Relaxed structures: Ge3SiC

The amount of Al in Ge3SiC was varied, by putting it in place of one Si atom (next to 1 C) in cells of 70, 30 and 20 atoms. In each cell the atoms and the lattice relaxed.

Ge3SiC (Cm), relaxed in AM05 (VASP):
{"group": "Cm", "cell": {"a": 12.05, "b": 3.674, "c": 9.041, "beta": 118.98}, "sites": [["C", "2a", 0.1946, 0, 0.0366], ["C", "2a", 0.4106, 0, 0.8559], ["Ge", "2a", 0.0067, 0, 0.9715], ["Ge", "2a", 0.0854, 0.5, 0.3943], ["Ge", "2a", 0.1064, 0.5, 0.6728], ["Ge", "2a", 0.233, 0, 0.8382], ["Ge", "2a", 0.2735, 0.5, 0.1636], ["Ge", "2a", 0.3029, 0.5, 0.4562], ["Si", "2a", 0.3996, 0, 0.6392], ["Si", "2a", 0.4872, 0.5, 0.2218]]}

Ge3SiC (Cm), relaxed in HSE06 (our DFT code):
{"group": "Cm", "cell": {"a": 12.017, "b": 3.662, "c": 9.005, "beta": 118.97}, "sites": [["C", "2a", 0.1943, 0, 0.0363], ["C", "2a", 0.4103, 0, 0.8555], ["Ge", "2a", 0.0069, 0, 0.9722], ["Ge", "2a", 0.0853, 0.5, 0.3947], ["Ge", "2a", 0.1071, 0.5, 0.6731], ["Ge", "2a", 0.2322, 0, 0.8369], ["Ge", "2a", 0.2742, 0.5, 0.1644], ["Ge", "2a", 0.3021, 0.5, 0.4562], ["Si", "2a", 0.3998, 0, 0.6378], ["Si", "2a", 0.4877, 0.5, 0.2229]]}

Al substituting for Si (next to 1 C) in Ge3SiC (Cm), 7.14% Al, relaxed in r2SCAN (our DFT code):
70
Lattice="-6.0261 -9.1201 -0.0081 -7.6793 -0.0006 -7.9284 4.3737 -7.2972 -7.9147" pbc="T T T"
Ge -3.52 -7.297 -15.633
C -8.897 -14.581 -14.706
Ge -6.814 -10.962 -14.539
Ge -6.012 -12.798 -13.247
Ge -6.025 -9.126 -13.239
Si -3.69 -9.119 -12.98
Si -3.69 -5.469 -12.98
Ge -9.323 -12.768 -11.537
Ge -3.295 -10.945 -11.537
Ge -9.324 -9.122 -11.535
Ge -3.302 -7.293 -11.529
Ge -6.986 -12.784 -11.071
Ge -6.991 -9.119 -11.054
Ge -0.972 -7.298 -11.062
Ge -6.995 -5.459 -11.072
Si -6.558 -10.961 -9.718
Si -0.52 -9.118 -9.697
Si -6.56 -7.278 -9.714
Si -0.532 -5.48 -9.688
Si -6.551 -3.654 -9.687
Ge -4.246 -14.572 -9.22
Ge -4.246 -10.941 -9.24
Ge -10.277 -9.123 -9.238
Ge 1.788 -9.144 -9.212
Ge -4.249 -7.292 -9.237
Ge -4.243 -3.65 -9.225
C -3.847 -12.75 -8.195
C -9.864 -10.944 -8.214
C -3.816 -9.118 -8.225
C -9.865 -7.303 -8.216
C 2.179 -7.298 -8.191
C -3.832 -5.473 -8.201
Ge -1.864 -12.763 -7.712
Ge -7.87 -10.931 -7.74
Ge -1.843 -9.12 -7.721
Ge -7.871 -7.312 -7.738
Ge -1.851 -5.466 -7.704
Ge -7.886 -3.661 -7.707
C -7.164 -9.121 -6.895
C -1.2 -10.946 -6.768
C -1.2 -7.297 -6.767
C -7.222 -5.486 -6.768
C -1.199 -3.635 -6.761
C -7.242 -1.838 -6.782
Ge -5.156 -9.118 -6.679
Ge -5.163 -12.75 -6.623
Ge -11.207 -7.317 -6.647
Ge 0.864 -7.297 -6.62
Ge -5.157 -5.472 -6.625
Ge -5.181 -1.811 -6.633
Ge -4.375 -10.923 -5.315
Ge -10.396 -9.123 -5.34
Ge -4.374 -7.309 -5.322
Ge 1.656 -5.464 -5.321
Ge -4.361 -3.636 -5.323
Si -2.037 -10.943 -5.057
Al -8.011 -9.122 -5.11
Si -2.038 -7.302 -5.058
Si -8.051 -5.489 -5.051
Si -2.028 -3.633 -5.043
Ge -7.674 -7.297 -3.563
Ge -1.653 -5.475 -3.609
Ge -1.643 -1.827 -3.554
Ge -5.338 -10.95 -3.123
Ge -5.342 -7.287 -3.13
Ge -5.336 -3.648 -3.139
Si -4.908 -9.117 -1.773
Si -4.898 -5.468 -1.772
Ge -2.593 -5.476 -1.301
C -2.189 -3.665 -0.264

Al substituting for Si (next to 1 C) in Ge3SiC (Cm), 7.14% Al, relaxed in PBEsol (our DFT code):
70
Lattice="-6.0117 -9.0842 -0.0064 -7.6587 -0.0006 -7.9305 4.3645 -7.2678 -7.9194" pbc="T T T"
Ge -3.514 -7.268 -15.628
C -8.874 -14.524 -14.722
Ge -6.804 -10.919 -14.557
Ge -5.99 -12.751 -13.259
Ge -6.005 -9.089 -13.244
Si -3.669 -9.083 -12.993
Si -3.668 -5.446 -12.994
Ge -9.307 -12.717 -11.534
Ge -3.294 -10.903 -11.538
Ge -9.309 -9.086 -11.533
Ge -3.299 -7.264 -11.529
Ge -6.959 -12.737 -11.078
Ge -6.968 -9.083 -11.055
Ge -0.959 -7.269 -11.068
Ge -6.97 -5.436 -11.08
Si -6.54 -10.921 -9.711
Si -0.516 -9.082 -9.69
Si -6.542 -7.247 -9.707
Si -0.531 -5.459 -9.678
Si -6.534 -3.641 -9.677
Ge -4.23 -14.515 -9.204
Ge -4.227 -10.898 -9.232
Ge -10.245 -9.087 -9.226
Ge 1.792 -9.107 -9.198
Ge -4.229 -7.263 -9.227
Ge -4.225 -3.636 -9.215
C -3.835 -12.697 -8.196
C -9.838 -10.902 -8.215
C -3.8 -9.082 -8.23
C -9.838 -7.275 -8.217
C 2.176 -7.269 -8.192
C -3.82 -5.452 -8.203
Ge -1.864 -12.712 -7.705
Ge -7.857 -10.892 -7.735
Ge -1.839 -9.083 -7.715
Ge -7.857 -7.279 -7.734
Ge -1.851 -5.444 -7.695
Ge -7.871 -3.648 -7.698
C -7.145 -9.085 -6.919
C -1.199 -10.902 -6.781
C -1.198 -7.268 -6.779
C -7.206 -5.466 -6.781
C -1.199 -3.619 -6.774
C -7.226 -1.83 -6.794
Ge -5.147 -9.08 -6.702
Ge -11.189 -7.291 -6.666
Ge -5.176 -1.801 -6.652
Ge -5.16 -12.695 -6.641
Ge 0.853 -7.268 -6.635
Ge -5.153 -5.449 -6.644
Ge -4.361 -10.876 -5.319
Ge -10.357 -9.086 -5.343
Ge -4.361 -7.279 -5.328
Ge 1.657 -5.438 -5.331
Ge -4.347 -3.619 -5.33
Si -2.023 -10.9 -5.067
Al -7.968 -9.086 -5.126
Si -2.025 -7.272 -5.067
Si -8.021 -5.472 -5.06
Si -2.013 -3.615 -5.052
Ge -7.669 -7.274 -3.554
Ge -1.659 -5.451 -3.605
Ge -1.65 -1.815 -3.547
Ge -5.321 -10.907 -3.122
Ge -5.326 -7.259 -3.131
Ge -5.317 -3.635 -3.14
Si -4.898 -9.081 -1.759
Si -4.887 -5.447 -1.76
Ge -2.582 -5.454 -1.287
C -2.183 -3.651 -0.26

Al substituting for Si (next to 1 C) in Ge3SiC (Cm), 7.14% Al, relaxed in HSE06 (our DFT code):
70
Lattice="-6.0205 -9.0926 -0.0086 -7.6738 0.0001 -7.9377 4.3672 -7.274 -7.9202" pbc="T T T"
Ge -3.525 -7.274 -15.641
C -8.894 -14.536 -14.727
Ge -6.817 -10.926 -14.561
Ge -6.009 -12.759 -13.262
Ge -6.022 -9.095 -13.249
Si -3.686 -9.091 -12.998
Si -3.685 -5.451 -12.999
Ge -9.318 -12.728 -11.546
Ge -3.297 -10.912 -11.545
Ge -9.321 -9.092 -11.545
Ge -3.301 -7.27 -11.538
Ge -6.978 -12.746 -11.082
Ge -6.986 -9.092 -11.063
Ge -0.967 -7.276 -11.071
Ge -6.984 -5.442 -11.085
Si -6.554 -10.929 -9.719
Si -0.522 -9.09 -9.696
Si -6.556 -7.256 -9.716
Si -0.535 -5.463 -9.688
Si -6.547 -3.644 -9.689
Ge -4.243 -14.528 -9.217
Ge -4.241 -10.907 -9.242
Ge -10.268 -9.094 -9.24
Ge 1.786 -9.115 -9.208
Ge -4.244 -7.269 -9.239
Ge -4.238 -3.638 -9.227
C -3.845 -12.71 -8.203
C -9.857 -10.911 -8.224
C -3.813 -9.089 -8.234
C -9.857 -7.28 -8.227
C 2.175 -7.276 -8.196
C -3.831 -5.456 -8.21
Ge -1.868 -12.723 -7.712
Ge -7.87 -10.899 -7.743
Ge -1.846 -9.091 -7.722
Ge -7.871 -7.287 -7.742
Ge -1.856 -5.449 -7.704
Ge -7.885 -3.65 -7.71
C -7.16 -9.093 -6.914
C -1.203 -10.912 -6.778
C -1.203 -7.274 -6.778
C -7.22 -5.469 -6.783
C -1.203 -3.623 -6.774
C -7.239 -1.831 -6.796
Ge -5.157 -9.088 -6.697
Ge -11.204 -7.295 -6.666
Ge -5.183 -1.804 -6.651
Ge -5.166 -12.708 -6.64
Ge 0.855 -7.274 -6.632
Ge -5.16 -5.454 -6.643
Ge -4.373 -10.887 -5.322
Ge -10.384 -9.094 -5.348
Ge -4.372 -7.284 -5.329
Ge 1.654 -5.444 -5.33
Ge -4.358 -3.623 -5.33
Si -2.034 -10.909 -5.067
Al -7.996 -9.094 -5.126
Si -2.035 -7.276 -5.068
Si -8.041 -5.475 -5.064
Si -2.024 -3.619 -5.054
Ge -7.669 -7.277 -3.562
Ge -1.651 -5.455 -3.609
Ge -1.644 -1.819 -3.553
Ge -5.33 -10.918 -3.125
Ge -5.333 -7.266 -3.132
Ge -5.328 -3.638 -3.142
Si -4.904 -9.091 -1.766
Si -4.894 -5.452 -1.765
Ge -2.588 -5.458 -1.295
C -2.186 -3.654 -0.264

Al substituting for Si (next to 1 C) in Ge3SiC (Cm), 16.7% Al, relaxed in r2SCAN (our DFT code):
30
Lattice="6.0422 -5.4242 0.0131 6.0422 5.4242 0.0131 -4.3772 0 7.9717" pbc="T T T"
Ge 5.844 -1.794 0.2
Ge 11.882 0 0.242
Ge 5.844 1.794 0.2
C 6.56 0 1.061
C 6.485 -3.598 1.177
C 6.485 3.598 1.177
Ge 2.505 -1.791 1.318
Ge 8.574 0 1.274
Ge 2.505 1.791 1.318
Ge 3.321 -3.622 2.629
Ge 3.318 0 2.647
Ge 3.321 3.622 2.629
Al 5.705 0 2.84
Si 5.654 -3.597 2.893
Si 5.654 3.597 2.893
Ge 6.062 -1.811 4.43
Ge -0.001 0 4.366
Ge 6.062 1.811 4.43
Ge 2.357 -3.613 4.82
Ge 2.332 0 4.822
Ge 2.357 3.613 4.82
Si 2.797 -1.811 6.196
Si -3.259 0 6.196
Si 2.797 1.811 6.196
Ge 5.109 -1.825 6.697
Ge -0.955 0 6.677
Ge 5.109 1.825 6.697
C -0.536 -1.796 7.716
C 5.538 0 7.709
C -0.536 1.796 7.716

Al substituting for Si (next to 1 C) in Ge3SiC (Cm), 16.7% Al, relaxed in PBEsol (our DFT code):
30
Lattice="6.0274 -5.3973 0.0121 6.0274 5.3973 0.0121 -4.3679 0 7.9812" pbc="T T T"
Ge 5.822 -1.789 0.207
Ge 5.822 1.789 0.207
Ge 11.85 0 0.252
C 6.543 0 1.041
C 6.466 -3.581 1.169
C 6.466 3.581 1.169
Ge 2.489 -1.78 1.304
Ge 8.546 0 1.254
Ge 2.489 1.78 1.304
Ge 3.317 -3.604 2.626
Ge 3.317 3.604 2.626
Ge 3.321 0 2.65
Al 5.713 0 2.831
Si 5.65 -3.577 2.89
Si 5.65 3.577 2.89
Ge 6.034 -1.798 4.441
Ge -0.015 0 4.375
Ge 6.034 1.798 4.441
Ge 2.356 -3.596 4.821
Ge 2.327 0 4.826
Ge 2.356 3.596 4.821
Si 2.787 -1.803 6.214
Si -3.254 0 6.217
Si 2.787 1.803 6.214
Ge 5.099 -1.815 6.719
Ge -0.949 0 6.697
Ge 5.099 1.815 6.719
C -0.535 -1.787 7.728
C 5.527 0 7.716
C -0.535 1.787 7.728

Al substituting for Si (next to 1 C) in Ge3SiC (Cm), 16.7% Al, relaxed in HSE06 (our DFT code):
30
Lattice="6.0351 -5.4057 0.0144 6.0351 5.4057 0.0144 -4.3704 0 7.983" pbc="T T T"
Ge 5.833 -1.79 0.206
Ge 5.833 1.79 0.206
Ge 11.865 0 0.252
C 6.551 0 1.053
C 6.475 -3.587 1.173
C 6.475 3.587 1.173
Ge 2.496 -1.785 1.311
Ge 8.56 0 1.268
Ge 2.496 1.785 1.311
Ge 3.317 -3.609 2.631
Ge 3.317 3.609 2.631
Ge 3.316 0 2.65
Al 5.705 0 2.833
Si 5.65 -3.583 2.89
Si 5.65 3.583 2.89
Ge 6.056 -1.803 4.446
Ge -0.001 0 4.377
Ge 6.056 1.803 4.446
Ge 2.363 -3.601 4.829
Ge 2.335 0 4.831
Ge 2.363 3.601 4.829
Si 2.795 -1.805 6.214
Si -3.255 0 6.215
Si 2.795 1.805 6.214
Ge 5.106 -1.818 6.719
Ge -0.95 0 6.697
Ge 5.106 1.818 6.719
C -0.533 -1.79 7.728
C 5.534 0 7.723
C -0.533 1.79 7.728

Al substituting for Si (next to 1 C) in Ge3SiC (Cm), 25% Al, relaxed in r2SCAN (our DFT code):
20
Lattice="-6.056 1.7923 -0.0238 0.0006 7.1714 -0.0011 -1.6826 -1.7918 -8.048" pbc="T T T"
Ge -1.883 1.79 -7.863
Ge -1.879 5.386 -7.859
C -7.234 1.804 -7.021
C -7.294 5.368 -6.894
Ge -5.227 1.786 -6.786
Ge -5.224 5.386 -6.747
Ge -4.416 0.012 -5.424
Ge -4.41 3.574 -5.397
Al -2.03 0.002 -5.217
Si -2.069 3.582 -5.15
Ge -1.643 1.794 -3.58
Ge -1.668 5.376 -3.577
Ge -5.362 3.599 -3.19
Ge -5.384 7.161 -3.247
Si -4.932 1.767 -1.827
Si -4.916 5.408 -1.812
Ge -2.618 1.804 -1.306
Ge -2.615 5.366 -1.299
C -2.193 3.586 -0.271
C -2.198 7.17 -0.276

Al substituting for Si (next to 1 C) in Ge3SiC (Cm), 25% Al, relaxed in PBEsol (our DFT code):
20
Lattice="-6.0418 1.7811 -0.0252 0.001 7.1276 -0.001 -1.6806 -1.781 -8.0627" pbc="T T T"
Ge -1.887 1.784 -7.87
Ge -1.883 5.348 -7.865
C -7.22 1.792 -7.054
C -7.282 5.335 -6.914
Ge -5.224 1.774 -6.818
Ge -5.224 5.353 -6.777
Ge -4.393 0.013 -5.437
Ge -4.396 3.55 -5.405
Al -2.002 0.002 -5.236
Si -2.052 3.559 -5.16
Ge -1.65 1.776 -3.58
Ge -1.682 5.348 -3.579
Ge -5.373 7.118 -3.264
Ge -5.346 3.579 -3.194
Si -4.923 1.749 -1.819
Si -4.907 5.383 -1.805
Ge -2.608 1.792 -1.296
Ge -2.606 5.335 -1.29
C -2.185 3.565 -0.271
C -2.191 7.125 -0.273

Al substituting for Si (next to 1 C) in Ge3SiC (Cm), 25% Al, relaxed in AM05 (VASP):
20
Lattice="-6.071 1.7885 -0.0249 0.001 7.1572 -0.001 -1.6882 -1.7884 -8.0924" pbc="T T T"
Ge -1.893 1.791 -7.898
Ge -1.89 5.37 -7.893
C -7.256 1.799 -7.076
C -7.319 5.358 -6.936
Ge -5.247 1.781 -6.842
Ge -5.247 5.376 -6.8
Ge -4.409 0.013 -5.453
Ge -4.413 3.565 -5.422
Al -2.009 0.002 -5.258
Si -2.06 3.574 -5.182
Ge -1.66 1.783 -3.599
Ge -1.692 5.371 -3.598
Ge -5.402 7.147 -3.272
Ge -5.374 3.593 -3.202
Si -4.947 1.757 -1.823
Si -4.93 5.405 -1.809
Ge -2.624 1.798 -1.304
Ge -2.621 5.357 -1.298
C -2.195 3.58 -0.276
C -2.202 7.155 -0.277

Al substituting for Si (next to 1 C) in Ge3SiC (Cm), 25% Al, relaxed in HSE06 (our DFT code):
20
Lattice="-6.0468 1.786 -0.0245 0.001 7.1471 -0.0012 -1.681 -1.7856 -8.064" pbc="T T T"
Ge -1.885 1.785 -7.874
Ge -1.881 5.366 -7.87
C -7.225 1.797 -7.047
C -7.286 5.35 -6.917
Ge -5.223 1.779 -6.807
Ge -5.221 5.368 -6.768
Ge -4.41 0.012 -5.44
Ge -4.408 3.561 -5.412
Al -2.022 0.002 -5.243
Si -2.069 3.571 -5.175
Ge -1.64 1.789 -3.577
Ge -1.664 5.355 -3.573
Ge -5.365 7.137 -3.255
Ge -5.345 3.587 -3.196
Si -4.926 1.76 -1.823
Si -4.91 5.391 -1.808
Ge -2.614 1.797 -1.296
Ge -2.61 5.348 -1.289
C -2.188 3.574 -0.271
C -2.195 7.145 -0.275
